Relaxed structures: ScTeI

Sheets with different numbers of (0001) layers were taken from layered ScTeI, stacked as in the bulk. Each sheet stands free in vacuum, and its atoms and in-plane lattice relaxed.

ScTeI (P3m1), relaxed in r2SCAN+D3(BJ):
{"group": "P3m1", "cell": {"a": 4.108, "c": 6.832}, "sites": [["I", "1c", "2/3", "1/3", 0.7275], ["Sc", "1a", 0, 0, 0.0007], ["Te", "1b", "1/3", "2/3", 0.2276]]}

ScTeI (P3m1), relaxed in rVV10:
{"group": "P3m1", "cell": {"a": 4.143, "c": 6.789}, "sites": [["I", "1c", "2/3", "1/3", 0.7224], ["Sc", "1a", 0, 0, 0.001], ["Te", "1b", "1/3", "2/3", 0.2324]]}

A sheet of ScTeI (P3m1), 1 layer, relaxed in r2SCAN+D3(BJ):
3
Lattice="4.1191 0 0 -2.0596 3.5673 0 0 0 16.4615" pbc="T T F"
Te 0 2.378 6.524
Sc 0 0 8.057
I 2.06 1.189 9.951

A sheet of ScTeI (P3m1), 1 layer, relaxed in rVV10:
3
Lattice="4.1451 0 0 -2.0726 3.5898 0 0 0 16.4615" pbc="T T F"
Te 0 2.393 6.502
Sc 0 0 8.056
I 2.073 1.197 9.973

A sheet of ScTeI (P3m1), 2 layers, relaxed in r2SCAN+D3(BJ):
6
Lattice="4.1148 0 0 -2.0574 3.5635 0 0 0 23.249" pbc="T T F"
Te 0 2.376 6.479
Sc 0 0 8.014
I 2.057 1.188 9.903
Te 0 2.376 13.356
Sc 0 0 14.89
I 2.057 1.188 16.783

A sheet of ScTeI (P3m1), 2 layers, relaxed in rVV10:
6
Lattice="4.1445 0 0 -2.0722 3.5892 0 0 0 23.249" pbc="T T F"
Te 0 2.393 6.484
Sc 0 0 8.038
I 2.072 1.196 9.953
Te 0 2.393 13.307
Sc 0 0 14.864
I 2.072 1.196 16.779

A sheet of ScTeI (P3m1), 4 layers, relaxed in r2SCAN+D3(BJ):
12
Lattice="4.1107 0 0 -2.0554 3.56 0 0 0 36.8239" pbc="T T F"
Te 0 2.373 6.421
Sc 0 0 7.965
I 2.055 1.187 9.847
Te 0 2.373 13.285
Sc 0 0 14.823
I 2.055 1.187 16.703
Te 0 2.373 20.127
Sc 0 0 21.666
I 2.055 1.187 23.546
Te 0 2.373 26.982
Sc 0 0 28.521
I 2.055 1.187 30.414

A sheet of ScTeI (P3m1), 4 layers, relaxed in rVV10:
12
Lattice="4.1426 0 0 -2.0713 3.5876 0 0 0 36.8239" pbc="T T F"
Te 0 2.392 6.457
Sc 0 0 8.02
I 2.071 1.196 9.928
Te 0 2.392 13.277
Sc 0 0 14.839
I 2.071 1.196 16.745
Te 0 2.392 20.087
Sc 0 0 21.648
I 2.071 1.196 23.555
Te 0 2.392 26.902
Sc 0 0 28.464
I 2.071 1.196 30.378
